Relaxed structures: Ni2TlSe2

Films of Ni2TlSe2 were cut with (100) or (101) faces. Each has the bulk's composition, and bare surfaces. The in-plane lattice was held at the bulk's, and all atoms relaxed.

Ni2TlSe2 (I4/mmm), relaxed in PBE (CP2K):
{"group": "I4/mmm", "cell": {"a": 3.928, "c": 13.581}, "sites": [["Ni", "4d", 0, 0.5, 0.25], ["Se", "4e", 0, 0, 0.3498], ["Tl", "2a", 0, 0, 0]]}

The (100) surface of Ni2TlSe2 (I4/mmm), 7.6 Å film, relaxed in PBEsol (VASP):
20
Lattice="13.1441 0 0 0 3.8113 0 0 0 18.7152" pbc="T T F"
Se 2.782 1.906 6.282
Se 10.362 1.906 6.282
Tl 6.572 1.906 6.614
Ni 3.752 0 6.949
Ni 9.393 0 6.949
Tl 0 0 7.361
Ni 3.663 1.906 8.511
Ni 9.481 1.906 8.511
Se 4.928 0 8.934
Se 8.216 0 8.934
Se 1.644 1.906 9.781
Se 11.5 1.906 9.781
Ni 2.909 0 10.204
Ni 10.235 0 10.204
Tl 6.572 1.906 11.355
Ni 2.82 1.906 11.766
Ni 10.324 1.906 11.766
Tl 0 0 12.101
Se 3.79 0 12.433
Se 9.354 0 12.433

The (100) surface of Ni2TlSe2 (I4/mmm), 7.6 Å film, relaxed in PBE (CP2K):
20
Lattice="13.5812 0 0 0 3.9276 0 0 0 18.7152" pbc="T T F"
Se 2.676 1.964 6.139
Se 10.905 1.964 6.139
Tl 6.791 1.964 6.593
Ni 3.555 0 6.856
Ni 10.027 0 6.856
Tl 0 0 7.379
Ni 3.664 1.964 8.412
Ni 9.917 1.964 8.412
Se 4.968 0 8.727
Se 8.613 0 8.727
Se 1.822 1.964 9.988
Se 11.759 1.964 9.988
Ni 3.127 0 10.304
Ni 10.454 0 10.304
Tl 6.791 1.964 11.336
Ni 3.236 1.964 11.859
Ni 10.345 1.964 11.859
Tl 0 0 12.122
Se 4.115 0 12.576
Se 9.466 0 12.576

The (101) surface of Ni2TlSe2 (I4/mmm), 11.0 Å film, relaxed in PBE (CP2K):
15
Lattice="7.3366 0.003 0 -1.0529 3.7839 0 0 0 22.9046" pbc="T T F"
Se 5.148 1.432 6.151
Ni 4.153 3.194 7.162
Tl 0.607 0.169 7.489
Ni 4.599 1.28 8.7
Se 2.788 2.814 9.004
Se 6.456 1.796 10.225
Ni 4.654 3.333 10.348
Tl 2.109 0.587 11.452
Ni 5.848 1.627 12.557
Se 4.046 3.164 12.679
Se 0.377 2.143 13.901
Ni 5.903 3.681 14.205
Tl 3.611 1.005 15.415
Ni 6.349 1.767 15.742
Se 5.354 3.528 16.754
